Relaxed structures: In9Sn2Bi

One point defect at a time was put into In9Sn2Bi: Sn-on-In antisite (site 1 of 4); Sn-on-In antisite (site 3 of 4); In-on-Sn antisite. The perfect cell has 24 atoms. Its lattice was held, and the atoms relaxed.

A neutral Sn-on-In antisite (site 1 of 4) in In9Sn2Bi (P4/mmm), 24-atom cell, relaxed in r2SCAN:
{"group": "I4/mmm", "cell": {"a": 6.934, "c": 27.112}, "sites": [["Bi", "4c", 0, 0.5, 0], ["In", "2b", 0, 0, 0.5], ["In", "4e", 0, 0, 0.1685], ["In", "4e", 0, 0, 0.3314], ["In", "8f", 0.25, 0.25, 0.25], ["In", "16m", 0.2498, 0.2498, 0.4145], ["Sn", "2a", 0, 0, 0], ["Sn", "8g", 0, 0.5, 0.1696]]}

A neutral Sn-on-In antisite (site 1 of 4) in In9Sn2Bi (P4/mmm), 24-atom cell, relaxed in PBEsol:
{"group": "I4/mmm", "cell": {"a": 6.844, "c": 26.957}, "sites": [["Bi", "4c", 0, 0.5, 0], ["In", "2b", 0, 0, 0.5], ["In", "4e", 0, 0, 0.1683], ["In", "4e", 0, 0, 0.3317], ["In", "8f", 0.25, 0.25, 0.25], ["In", "16m", 0.2498, 0.2498, 0.4148], ["Sn", "2a", 0, 0, 0], ["Sn", "8g", 0, 0.5, 0.169]]}

A neutral Sn-on-In antisite (site 3 of 4) in In9Sn2Bi (P4/mmm), 24-atom cell, relaxed in r2SCAN:
{"group": "I4mm", "cell": {"a": 6.934, "c": 27.112}, "sites": [["Bi", "4b", 0, 0.5, 0.5], ["In", "2a", 0, 0, 0.3309], ["In", "2a", 0, 0, 0.5005], ["In", "2a", 0, 0, 0.6674], ["In", "2a", 0, 0, 0.8326], ["In", "2a", 0, 0, 0.999], ["In", "8c", 0.2484, 0.2484, 0.7495], ["In", "8c", 0.2487, 0.2487, 0.4146], ["In", "8c", 0.2489, 0.2489, 0.086], ["Sn", "2a", 0, 0, 0.1697], ["Sn", "4b", 0, 0.5, 0.1691], ["Sn", "4b", 0, 0.5, 0.3307]]}

A neutral Sn-on-In antisite (site 3 of 4) in In9Sn2Bi (P4/mmm), 24-atom cell, relaxed in PBEsol:
{"group": "I4mm", "cell": {"a": 6.844, "c": 26.957}, "sites": [["Bi", "4b", 0, 0.5, 0.0001], ["In", "2a", 0, 0, 0.3312], ["In", "2a", 0, 0, 0.5003], ["In", "2a", 0, 0, 0.6677], ["In", "2a", 0, 0, 0.8322], ["In", "2a", 0, 0, 0.9992], ["In", "8c", 0.2491, 0.2491, 0.7495], ["In", "8c", 0.2491, 0.2491, 0.4148], ["In", "8c", 0.2495, 0.2495, 0.0857], ["Sn", "2a", 0, 0, 0.169], ["Sn", "4b", 0, 0.5, 0.1688], ["Sn", "4b", 0, 0.5, 0.3312]]}

A neutral In-on-Sn antisite in In9Sn2Bi (P4/mmm), 24-atom cell, relaxed in r2SCAN (doubtful: the cells may differ in a second way, such as a distortion that only some of them made, so their differences needn't come from the stated change):
{"group": "I4mm", "cell": {"a": 6.934, "c": 27.112}, "sites": [["Bi", "2a", 0, 0, 0.0119], ["Bi", "2a", 0, 0, 0.4882], ["In", "2a", 0, 0, 0.1567], ["In", "4b", 0, 0.5, 0.1674], ["In", "4b", 0, 0.5, 0.3325], ["In", "4b", 0, 0.5, 0.4998], ["In", "8c", 0.2297, 0.2297, 0.2501], ["In", "8c", 0.2327, 0.2327, 0.9146], ["In", "8c", 0.2338, 0.2338, 0.5855], ["Sn", "2a", 0, 0, 0.3439], ["Sn", "2a", 0, 0, 0.6838], ["Sn", "2a", 0, 0, 0.8152]]}

A neutral In-on-Sn antisite in In9Sn2Bi (P4/mmm), 24-atom cell, relaxed in PBEsol:
{"group": "I4mm", "cell": {"a": 6.844, "c": 26.957}, "sites": [["Bi", "2a", 0, 0, 0.0016], ["Bi", "2a", 0, 0, 0.4983], ["In", "2a", 0, 0, 0.1664], ["In", "4b", 0, 0.5, 0], ["In", "4b", 0, 0.5, 0.1677], ["In", "4b", 0, 0.5, 0.3326], ["In", "8c", 0.246, 0.246, 0.2501], ["In", "8c", 0.2468, 0.2468, 0.915], ["In", "8c", 0.2479, 0.2479, 0.5849], ["Sn", "2a", 0, 0, 0.3331], ["Sn", "2a", 0, 0, 0.6709], ["Sn", "2a", 0, 0, 0.8288]]}
